Relaxed structures: CdGeAs2

The amount of Sb in CdGeAs2 was varied, by putting it in place of one Ge atom (site 2 of 2) in cells of 32 and 16 atoms. In each cell the atoms and the lattice relaxed.

CdGeAs2 (Aem2), relaxed in PBEsol+D3(BJ) (Quantum ESPRESSO):
{"group": "Aem2", "cell": {"a": 8.296, "b": 8.269, "c": 11.404}, "sites": [["As", "4c", 0.0242, 0.25, 0.8621], ["As", "4c", 0.4991, 0.25, 0.8845], ["As", "8d", 0.2578, 0.0129, 0.6255], ["Cd", "4a", 0, 0, 0.493], ["Cd", "4c", 0.2446, 0.25, 0.2493], ["Ge", "4b", 0.5, 0, 0.0092], ["Ge", "4c", 0.2659, 0.25, 0.7508]]}

CdGeAs2 (Aem2), relaxed in LDA (CP2K):
{"group": "Aem2", "cell": {"a": 8.294, "b": 8.273, "c": 11.43}, "sites": [["As", "4c", 0.0221, 0.25, 0.8615], ["As", "4c", 0.4965, 0.25, 0.8848], ["As", "8d", 0.2581, 0.0134, 0.6256], ["Cd", "4a", 0, 0, 0.4923], ["Cd", "4c", 0.2475, 0.25, 0.2491], ["Ge", "4b", 0.5, 0, 0.01], ["Ge", "4c", 0.2634, 0.25, 0.751]]}

Sb substituting for Ge (site 2 of 2) in CdGeAs2 (Aem2), 12.5% Sb, relaxed in r2SCAN (VASP):
32
Lattice="5.0264 6.9515 0.0076 2.1379 -6.8482 -8.4327 -7.1732 -0.1156 -8.4327" pbc="T T T"
As -3.596 -2.732 -14.511
Cd 0.062 -0.036 -12.743
As -2.505 -5.991 -12.577
Ge -2.527 -3.544 -12.538
As -0.22 -2.682 -12.542
As -3.832 -2.769 -10.55
As 3.362 -2.448 -10.564
As 0.854 -5.917 -10.512
Ge 0.982 -3.369 -10.538
Sb -3.598 -0.056 -10.538
Ge 3.522 0.088 -10.534
As -1.096 1.015 -10.526
Ge -1.198 3.501 -10.534
As -0.047 -2.442 -8.534
Ge 0.049 0.019 -8.538
As 2.381 0.765 -8.499
As -2.186 4.385 -8.498
Cd 4.641 -3.317 -8.37
As -4.919 0.741 -8.428
Cd 2.556 3.413 -8.326
As -1.057 0.78 -6.565
As 6.12 0.884 -6.533
Cd 1.134 -3.472 -6.35
Cd -3.468 -0.153 -6.337
Cd 3.707 -0.035 -6.306
Cd -1.009 3.368 -6.293
As 1.443 4.219 -6.102
Cd -0.058 -0.011 -4.274
As 2.403 1.063 -4.215
Ge 2.491 3.518 -4.077
As 4.826 4.278 -4.138
Ge -0.049 0.005 -0.133

Sb substituting for Ge (site 2 of 2) in CdGeAs2 (Aem2), 12.5% Sb, relaxed in PBEsol (VASP):
32
Lattice="5.0053 6.9223 0.005 2.1436 -6.8268 -8.3827 -7.1547 -0.1036 -8.3827" pbc="T T T"
As -3.59 -2.707 -14.453
Cd 0.065 -0.037 -12.651
As -2.496 -5.976 -12.521
Ge -2.513 -3.524 -12.477
As -0.205 -2.662 -12.486
As 0.863 -5.897 -10.453
Ge 0.99 -3.359 -10.476
As -3.808 -2.756 -10.484
As 3.361 -2.443 -10.5
Sb -3.589 -0.048 -10.476
Ge 3.516 0.085 -10.474
As -1.086 1.008 -10.469
Ge -1.199 3.494 -10.474
As -0.047 -2.443 -8.467
Ge 0.049 0.019 -8.475
As -4.9 0.76 -8.356
As 2.383 0.772 -8.432
As -2.194 4.366 -8.429
Cd 4.637 -3.312 -8.34
Cd 2.551 3.401 -8.297
As -1.064 0.786 -6.5
As 6.104 0.882 -6.471
Cd 1.137 -3.46 -6.311
Cd -3.459 -0.151 -6.302
Cd 3.705 -0.036 -6.268
Cd -1.012 3.36 -6.259
As 1.426 4.205 -6.094
Cd -0.055 -0.01 -4.23
As 2.387 1.047 -4.214
Ge 2.481 3.504 -4.064
As 4.816 4.27 -4.136
Ge -0.049 0.005 -0.123

Sb substituting for Ge (site 2 of 2) in CdGeAs2 (Aem2), 12.5% Sb, relaxed in LDA (CP2K):
32
Lattice="4.9564 6.8547 0.0065 2.1273 -6.7654 -8.2956 -7.0913 -0.0998 -8.2956" pbc="T T T"
As -1.041 0.766 -14.682
As -3.552 -2.686 -14.316
Cd 0.065 -0.04 -12.496
As -2.469 -5.922 -12.389
Ge -2.492 -3.495 -12.359
As -0.204 -2.641 -12.354
Ge 0.983 -3.33 -10.367
As -3.779 -2.737 -10.388
As 3.328 -2.422 -10.404
Sb -3.557 -0.047 -10.367
Ge 3.486 0.079 -10.364
Ge -1.193 3.462 -10.364
As 0.855 -5.842 -10.33
As -1.072 1.006 -10.347
As -0.044 -2.419 -8.38
Ge 0.051 0.021 -8.376
Cd 4.598 -3.286 -8.275
As -4.863 0.757 -8.264
As 2.362 0.76 -8.345
As -2.177 4.327 -8.341
Cd 2.527 3.365 -8.231
As -1.05 0.775 -6.418
Cd 1.126 -3.428 -6.246
Cd -3.432 -0.144 -6.237
Cd 3.665 -0.037 -6.201
Cd -1.007 3.33 -6.193
As 1.415 4.163 -6.045
Cd -0.054 -0.012 -4.164
As 2.361 1.04 -4.174
As 4.769 4.225 -4.091
Ge 2.453 3.472 -4.035
Ge -0.052 0.008 -0.108

Sb substituting for Ge (site 2 of 2) in CdGeAs2 (Aem2), 25% Sb, relaxed in r2SCAN (VASP):
16
Lattice="-1.9998 6.8986 0.0151 -7.1779 -0.2626 -0.0151 0.0177 0.0244 8.4287" pbc="T T T"
Cd -4.583 3.295 0.064
As -1.036 0.819 1.892
Cd -8.141 3.17 2.1
Cd -5.395 6.637 2.115
As -5.682 4.058 2.322
Cd -7.145 -0.248 4.135
As -4.667 0.824 4.209
Ge -4.617 3.281 4.317
As -2.323 4.225 4.315
Ge -1.119 3.563 6.329
As -5.944 4.028 6.279
Sb -5.482 6.718 6.329
As -1.072 1.101 6.364
Ge -7.125 -0.188 8.311
As -2.124 4.499 8.343
As -4.807 0.63 8.419

Sb substituting for Ge (site 2 of 2) in CdGeAs2 (Aem2), 25% Sb, relaxed in PBEsol (VASP):
16
Lattice="-2.0092 6.8722 0.0121 -7.1556 -0.2454 -0.0121 0.0143 0.0197 8.3862" pbc="T T T"
As -4.796 0.626 0.013
Cd -4.573 3.288 0.058
As -1.039 0.83 1.901
Cd -8.137 3.182 2.091
Cd -5.385 6.611 2.103
As -5.689 4.049 2.292
Cd -9.131 6.635 4.135
As -4.663 0.809 4.168
Ge -4.616 3.268 4.289
As -2.326 4.223 4.274
As -1.061 1.092 6.319
Ge -1.135 3.553 6.296
As -5.93 4.009 6.26
Sb -5.477 6.693 6.296
Ge -7.102 -0.17 8.278
As -2.145 4.474 8.317

Sb substituting for Ge (site 2 of 2) in CdGeAs2 (Aem2), 25% Sb, relaxed in PBEsol+D3(BJ) (Quantum ESPRESSO):
16
Lattice="-1.8946 6.7735 0.0182 -7.026 -0.3233 -0.0182 0.0212 0.0293 8.2965" pbc="T T T"
As -4.638 0.507 0.003
Cd -4.484 3.132 0.078
As -0.994 0.861 1.863
Cd -0.999 3.435 2.083
Cd -5.13 6.422 2.083
As -5.579 3.914 2.285
Cd -6.935 -0.257 4.052
As -4.49 0.712 4.127
As -2.306 4.219 4.236
Ge -4.514 3.145 4.268
As -1.006 1.124 6.227
Ge -1.125 3.549 6.231
As -5.811 3.872 6.218
Sb -5.195 6.492 6.231
Ge -6.935 -0.203 8.158
As -2.132 4.461 8.227

Sb substituting for Ge (site 2 of 2) in CdGeAs2 (Aem2), 25% Sb, relaxed in LDA (CP2K):
16
Lattice="-1.9942 6.8109 0.013 -7.0928 -0.2404 -0.013 0.0153 0.0211 8.3019" pbc="T T T"
As -4.76 0.625 0.016
Cd -4.53 3.261 0.042
As -1.028 0.818 1.892
Cd -8.062 3.153 2.069
Cd -5.347 6.559 2.082
As -5.635 4.016 2.259
As -4.627 0.809 4.122
Cd -9.052 6.576 4.109
Ge -4.578 3.243 4.236
As -2.304 4.183 4.232
Ge -1.125 3.522 6.233
As -5.882 3.972 6.188
Sb -5.434 6.638 6.233
As -1.048 1.087 6.265
Ge -7.041 -0.163 8.204
As -2.122 4.434 8.234
